Relaxed structures: Sr6Pt2Au

Biaxial strain was applied to Sr6Pt2Au in the (0001) plane. Positive strain is tensile. Indices refer to the conventional cell of the ordered crystal (P-31m). The atoms and the rest of the lattice relaxed, so that the only stress is the imposed one.

Sr6Pt2Au (P-31m), relaxed in MS-PBEl (VASP):
{"group": "P-31m", "cell": {"a": 7.607, "c": 7.217}, "sites": [["Au", "1b", 0, 0, 0.5], ["Pt", "2c", "1/3", "2/3", 0], ["Sr", "6k", 0, 0.3403, 0.2366]]}

Sr6Pt2Au (P-31m), relaxed in optB88-vdW (SIESTA):
{"group": "P-31m", "cell": {"a": 7.456, "c": 7.102}, "sites": [["Au", "1b", 0, 0, 0.5], ["Pt", "2c", "1/3", "2/3", 0], ["Sr", "6k", 0, 0.3406, 0.2414]]}

Sr6Pt2Au (P-31m), -2.4% biaxial strain in the (0001) plane, relaxed in r2SCAN (VASP):
{"group": "P-31m", "cell": {"a": 7.349, "c": 7.303}, "sites": [["Au", "1b", 0, 0, 0.5], ["Pt", "2c", "1/3", "2/3", 0], ["Sr", "6k", 0, 0.3391, 0.2387]]}

Sr6Pt2Au (P-31m), -2.4% biaxial strain in the (0001) plane, relaxed in PBEsol (VASP):
{"group": "P-31m", "cell": {"a": 7.252, "c": 7.212}, "sites": [["Au", "1b", 0, 0, 0.5], ["Pt", "2c", "1/3", "2/3", 0], ["Sr", "6k", 0, 0.3387, 0.2384]]}

Sr6Pt2Au (P-31m), -2.4% biaxial strain in the (0001) plane, relaxed in MS-PBEl (VASP):
{"group": "P-31m", "cell": {"a": 7.424, "c": 7.369}, "sites": [["Au", "1b", 0, 0, 0.5], ["Pt", "2c", "1/3", "2/3", 0], ["Sr", "6k", 0, 0.3394, 0.2373]]}

Sr6Pt2Au (P-31m), -2.4% biaxial strain in the (0001) plane, relaxed in optB88-vdW (SIESTA):
{"group": "P-31m", "cell": {"a": 7.277, "c": 7.287}, "sites": [["Au", "1b", 0, 0, 0.5], ["Pt", "2c", "1/3", "2/3", 0], ["Sr", "6k", 0, 0.34, 0.2418]]}

Sr6Pt2Au (P-31m), -1.2% biaxial strain in the (0001) plane, relaxed in r2SCAN (VASP):
{"group": "P-31m", "cell": {"a": 7.439, "c": 7.227}, "sites": [["Au", "1b", 0, 0, 0.5], ["Pt", "2c", "1/3", "2/3", 0], ["Sr", "6k", 0, 0.3394, 0.2382]]}

Sr6Pt2Au (P-31m), -1.2% biaxial strain in the (0001) plane, relaxed in PBEsol (VASP):
{"group": "P-31m", "cell": {"a": 7.341, "c": 7.129}, "sites": [["Au", "1b", 0, 0, 0.5], ["Pt", "2c", "1/3", "2/3", 0], ["Sr", "6k", 0, 0.3391, 0.2381]]}

Sr6Pt2Au (P-31m), -1.2% biaxial strain in the (0001) plane, relaxed in MS-PBEl (VASP):
{"group": "P-31m", "cell": {"a": 7.515, "c": 7.294}, "sites": [["Au", "1b", 0, 0, 0.5], ["Pt", "2c", "1/3", "2/3", 0], ["Sr", "6k", 0, 0.3399, 0.2369]]}

Sr6Pt2Au (P-31m), -1.2% biaxial strain in the (0001) plane, relaxed in optB88-vdW (SIESTA):
{"group": "P-31m", "cell": {"a": 7.367, "c": 7.195}, "sites": [["Au", "1b", 0, 0, 0.5], ["Pt", "2c", "1/3", "2/3", 0], ["Sr", "6k", 0, 0.3403, 0.2416]]}

Sr6Pt2Au (P-31m), +1.2% biaxial strain in the (0001) plane, relaxed in r2SCAN (VASP):
{"group": "P-31m", "cell": {"a": 7.62, "c": 7.073}, "sites": [["Au", "1b", 0, 0, 0.5], ["Pt", "2c", "1/3", "2/3", 0], ["Sr", "6k", 0, 0.3402, 0.2374]]}

Sr6Pt2Au (P-31m), +1.2% biaxial strain in the (0001) plane, relaxed in PBEsol (VASP):
{"group": "P-31m", "cell": {"a": 7.52, "c": 6.96}, "sites": [["Au", "1b", 0, 0, 0.5], ["Pt", "2c", "1/3", "2/3", 0], ["Sr", "6k", 0, 0.3399, 0.2374]]}

Sr6Pt2Au (P-31m), +1.2% biaxial strain in the (0001) plane, relaxed in MS-PBEl (VASP):
{"group": "P-31m", "cell": {"a": 7.698, "c": 7.141}, "sites": [["Au", "1b", 0, 0, 0.5], ["Pt", "2c", "1/3", "2/3", 0], ["Sr", "6k", 0, 0.3408, 0.2362]]}

Sr6Pt2Au (P-31m), +1.2% biaxial strain in the (0001) plane, relaxed in optB88-vdW (SIESTA):
{"group": "P-31m", "cell": {"a": 7.546, "c": 7.007}, "sites": [["Au", "1b", 0, 0, 0.5], ["Pt", "2c", "1/3", "2/3", 0], ["Sr", "6k", 0, 0.3411, 0.2412]]}

Sr6Pt2Au (P-31m), +2.4% biaxial strain in the (0001) plane, relaxed in r2SCAN (VASP):
{"group": "P-31m", "cell": {"a": 7.71, "c": 6.993}, "sites": [["Au", "1b", 0, 0, 0.5], ["Pt", "2c", "1/3", "2/3", 0], ["Sr", "6k", 0, 0.3406, 0.237]]}

Sr6Pt2Au (P-31m), +2.4% biaxial strain in the (0001) plane, relaxed in PBEsol (VASP):
{"group": "P-31m", "cell": {"a": 7.609, "c": 6.873}, "sites": [["Au", "1b", 0, 0, 0.5], ["Pt", "2c", "1/3", "2/3", 0], ["Sr", "6k", 0, 0.3404, 0.2371]]}

Sr6Pt2Au (P-31m), +2.4% biaxial strain in the (0001) plane, relaxed in MS-PBEl (VASP):
{"group": "P-31m", "cell": {"a": 7.789, "c": 7.06}, "sites": [["Au", "1b", 0, 0, 0.5], ["Pt", "2c", "1/3", "2/3", 0], ["Sr", "6k", 0, 0.3413, 0.2359]]}

Sr6Pt2Au (P-31m), +2.4% biaxial strain in the (0001) plane, relaxed in optB88-vdW (SIESTA):
{"group": "P-31m", "cell": {"a": 7.635, "c": 6.911}, "sites": [["Au", "1b", 0, 0, 0.5], ["Pt", "2c", "1/3", "2/3", 0], ["Sr", "6k", 0, 0.3413, 0.2409]]}

Sr6Pt2Au (P-31m), +2.4% biaxial strain in the (0001) plane, other dimensions held, relaxed in r2SCAN (VASP):
{"group": "P-31m", "cell": {"a": 7.71, "c": 7.154}, "sites": [["Au", "1b", 0, 0, 0.5], ["Pt", "2c", "1/3", "2/3", 0], ["Sr", "6k", 0, 0.3405, 0.2352]]}

Sr6Pt2Au (P-31m), +2.4% biaxial strain in the (0001) plane, other dimensions held, relaxed in PBEsol (VASP):
{"group": "P-31m", "cell": {"a": 7.609, "c": 7.044}, "sites": [["Au", "1b", 0, 0, 0.5], ["Pt", "2c", "1/3", "2/3", 0], ["Sr", "6k", 0, 0.3402, 0.235]]}

Sr6Pt2Au (P-31m), +2.4% biaxial strain in the (0001) plane, other dimensions held, relaxed in MS-PBEl (VASP):
{"group": "P-31m", "cell": {"a": 7.789, "c": 7.218}, "sites": [["Au", "1b", 0, 0, 0.5], ["Pt", "2c", "1/3", "2/3", 0], ["Sr", "6k", 0, 0.3413, 0.234]]}

Sr6Pt2Au (P-31m), +2.4% biaxial strain in the (0001) plane, other dimensions held, relaxed in optB88-vdW (SIESTA):
{"group": "P-31m", "cell": {"a": 7.635, "c": 7.101}, "sites": [["Au", "1b", 0, 0, 0.5], ["Pt", "2c", "1/3", "2/3", 0], ["Sr", "6k", 0, 0.3408, 0.2386]]}
